Relaxed structures: CeIr2Sn2

Films of CeIr2Sn2 with (100) faces were cut to different thicknesses. Each has the bulk's composition, and bare surfaces. The in-plane lattice was held at the bulk's, and all atoms relaxed.

CeIr2Sn2 (P4/nmm), spin-polarized, relaxed in PBEsol:
{"group": "P4/nmm", "origin": 2, "cell": {"a": 4.389, "c": 10.879}, "sites": [["Ce", "2c", 0.25, 0.25, 0.7522], ["Ir", "2a", 0.25, 0.75, 0], ["Ir", "2c", 0.25, 0.25, 0.3653], ["Sn", "2b", 0.25, 0.75, 0.5], ["Sn", "2c", 0.25, 0.25, 0.1314]]}

CeIr2Sn2 (P4/nmm), spin-polarized, relaxed in r2SCAN (doubtful):
{"group": "P4/nmm", "origin": 2, "cell": {"a": 4.46, "c": 10.861}, "sites": [["Ce", "2c", 0.25, 0.25, 0.7506], ["Ir", "2a", 0.25, 0.75, 0], ["Ir", "2c", 0.25, 0.25, 0.3666], ["Sn", "2b", 0.25, 0.75, 0.5], ["Sn", "2c", 0.25, 0.25, 0.13]]}

The (100) surface of CeIr2Sn2 (P4/nmm), 4.4 Å film, spin-polarized, relaxed in PBEsol:
10
Lattice="4.3892 0 0 0 10.8789 0 0 0 15.1946" pbc="T T F"
Sn 2.195 5.071 5.804
Sn 0 1.776 6.192
Ce 0 8.033 6.882
Ir 2.195 0.538 7.185
Ir 0 4.347 7.181
Ir 2.195 6.532 8.014
Ir 0 10.341 8.01
Ce 2.195 2.846 8.312
Sn 2.195 9.103 9.002
Sn 0 5.808 9.391

The (100) surface of CeIr2Sn2 (P4/nmm), 6.6 Å film, spin-polarized, relaxed in PBEsol:
15
Lattice="4.3892 0 0 0 10.8789 0 0 0 17.3892" pbc="T T F"
Sn 0 1.287 6.191
Sn 2.195 5.313 6.351
Ce 0 8.962 6.423
Ir 0 3.829 6.635
Ir 2.195 10.849 6.745
Ce 2.195 2.634 8.695
Sn 0 5.394 8.695
Ir 2.195 6.697 8.695
Sn 2.195 9.2 8.695
Ir 0 10.774 8.695
Ir 2.195 10.849 10.644
Ir 0 3.829 10.754
Sn 2.195 5.313 11.038
Ce 0 8.962 10.966
Sn 0 1.287 11.198

The (100) surface of CeIr2Sn2 (P4/nmm), 8.8 Å film, spin-polarized, relaxed in PBEsol:
20
Lattice="4.3892 0 0 0 10.8789 0 0 0 19.5838" pbc="T T F"
Sn 0 0.477 5.988
Sn 2.195 4.848 6.232
Ir 0 3.191 6.627
Ir 2.195 10.253 6.949
Ce 0 8.139 7.075
Ce 2.195 1.937 7.901
Ir 2.195 6.558 8.337
Sn 0 4.979 8.625
Ir 0 10.513 8.768
Sn 2.195 9.043 9.302
Sn 0 1.836 10.282
Ir 2.195 0.366 10.816
Sn 2.195 5.9 10.959
Ir 0 4.321 11.247
Ce 0 8.942 11.682
Ce 2.195 2.74 12.509
Ir 0 0.626 12.635
Ir 2.195 7.688 12.957
Sn 0 6.031 13.352
Sn 2.195 10.401 13.596
